Relaxed structures: TiCu5

One point defect at a time was put into TiCu5: Ti vacancy; Ti-on-Cu antisite (16-fold site). The perfect cell has 24 atoms. Its lattice was held, and the atoms relaxed.

A neutral Ti vacancy in TiCu5 (F-43m), 24-atom cell, relaxed in r2SCAN (VASP):
{"group": "P-43m", "cell": {"a": 6.701}, "sites": [["Cu", "4e", 0.257, 0.257, 0.743], ["Cu", "4e", 0.375, 0.375, 0.375], ["Cu", "12i", 0.1248, 0.1248, 0.376], ["Ti", "3c", 0, 0.5, 0.5]]}

A neutral Ti vacancy in TiCu5 (F-43m), 24-atom cell, relaxed in PBEsol (Quantum ESPRESSO):
{"group": "P-43m", "cell": {"a": 6.66}, "sites": [["Cu", "4e", 0.2554, 0.2554, 0.7446], ["Cu", "4e", 0.375, 0.375, 0.375], ["Cu", "12i", 0.1248, 0.1248, 0.3758], ["Ti", "3c", 0, 0.5, 0.5]]}

A neutral Ti-on-Cu antisite (16-fold site) in TiCu5 (F-43m), 24-atom cell, relaxed in r2SCAN (VASP):
{"group": "P-43m", "cell": {"a": 6.701}, "sites": [["Cu", "3d", 0, 0, 0.5], ["Cu", "4e", 0.1257, 0.1257, 0.1257], ["Cu", "12i", 0.1254, 0.3749, 0.3749], ["Ti", "1b", 0.5, 0.5, 0.5], ["Ti", "4e", 0.2461, 0.2461, 0.7539]]}

A neutral Ti-on-Cu antisite (16-fold site) in TiCu5 (F-43m), 24-atom cell, relaxed in PBEsol (Quantum ESPRESSO):
{"group": "P-43m", "cell": {"a": 6.66}, "sites": [["Cu", "3d", 0, 0, 0.5], ["Cu", "4e", 0.1256, 0.1256, 0.1256], ["Cu", "12i", 0.1252, 0.3748, 0.3748], ["Ti", "1b", 0.5, 0.5, 0.5], ["Ti", "4e", 0.2468, 0.2468, 0.7532]]}
